Relaxed structures: CO2

Hydrostatic pressure was applied to CO2. The atoms and the lattice relaxed at each pressure.

CO2 (Cmce), relaxed in HSE06+D3 (VASP):
{"group": "Cmce", "cell": {"a": 5.581, "b": 4.973, "c": 6.561}, "sites": [["C", "4a", 0, 0, 0], ["O", "8f", 0, 0.189, 0.1041]]}

CO2 (Cmce), relaxed in PBEsol+D3 (SIESTA):
{"group": "Cmce", "cell": {"a": 5.086, "b": 4.693, "c": 6.295}, "sites": [["C", "4a", 0, 0, 0], ["O", "8f", 0, 0.2012, 0.1139]]}

CO2 (Cmce), at 2 GPa, relaxed in HSE06+D3 (VASP):
{"group": "Cmce", "cell": {"a": 5.229, "b": 4.681, "c": 6.315}, "sites": [["C", "4a", 0, 0, 0], ["O", "8f", 0, 0.2005, 0.1082]]}

CO2 (Cmce), at 2 GPa, relaxed in rev-vdW-DF2 (VASP):
{"group": "Cmce", "cell": {"a": 5.108, "b": 4.623, "c": 6.304}, "sites": [["C", "4a", 0, 0, 0], ["O", "8f", 0, 0.2044, 0.1103]]}

CO2 (Cmce), at 2 GPa, relaxed in r2SCAN+D3(BJ) (VASP):
{"group": "Cmce", "cell": {"a": 5.059, "b": 4.578, "c": 6.248}, "sites": [["C", "4a", 0, 0, 0], ["O", "8f", 0, 0.2049, 0.1107]]}

CO2 (Cmce), at 2 GPa, relaxed in PBEsol+D3 (SIESTA):
{"group": "Cmce", "cell": {"a": 4.921, "b": 4.538, "c": 6.196}, "sites": [["C", "4a", 0, 0, 0], ["O", "8f", 0, 0.2073, 0.1161]]}

CO2 (Cmce), at 4 GPa, relaxed in HSE06+D3 (VASP):
{"group": "Cmce", "cell": {"a": 5.045, "b": 4.546, "c": 6.194}, "sites": [["C", "4a", 0, 0, 0], ["O", "8f", 0, 0.2056, 0.1108]]}

CO2 (Cmce), at 4 GPa, relaxed in rev-vdW-DF2 (VASP):
{"group": "Cmce", "cell": {"a": 4.949, "b": 4.499, "c": 6.189}, "sites": [["C", "4a", 0, 0, 0], ["O", "8f", 0, 0.2095, 0.1125]]}

CO2 (Cmce), at 4 GPa, relaxed in r2SCAN+D3(BJ) (VASP):
{"group": "Cmce", "cell": {"a": 4.916, "b": 4.472, "c": 6.145}, "sites": [["C", "4a", 0, 0, 0], ["O", "8f", 0, 0.2093, 0.1128]]}

CO2 (Cmce), at 4 GPa, relaxed in PBEsol+D3 (SIESTA):
{"group": "Cmce", "cell": {"a": 4.813, "b": 4.431, "c": 6.121}, "sites": [["C", "4a", 0, 0, 0], ["O", "8f", 0, 0.2119, 0.1176]]}

CO2 (Cmce), at 6 GPa, relaxed in HSE06+D3 (VASP):
{"group": "Cmce", "cell": {"a": 4.921, "b": 4.455, "c": 6.103}, "sites": [["C", "4a", 0, 0, 0], ["O", "8f", 0, 0.2094, 0.1125]]}

CO2 (Cmce), at 6 GPa, relaxed in rev-vdW-DF2 (VASP):
{"group": "Cmce", "cell": {"a": 4.84, "b": 4.422, "c": 6.101}, "sites": [["C", "4a", 0, 0, 0], ["O", "8f", 0, 0.2128, 0.1142]]}

CO2 (Cmce), at 6 GPa, relaxed in r2SCAN+D3(BJ) (VASP):
{"group": "Cmce", "cell": {"a": 4.817, "b": 4.402, "c": 6.065}, "sites": [["C", "4a", 0, 0, 0], ["O", "8f", 0, 0.2123, 0.1143]]}

CO2 (Cmce), at 6 GPa, relaxed in PBEsol+D3 (SIESTA):
{"group": "Cmce", "cell": {"a": 4.727, "b": 4.353, "c": 6.059}, "sites": [["C", "4a", 0, 0, 0], ["O", "8f", 0, 0.2155, 0.1187]]}
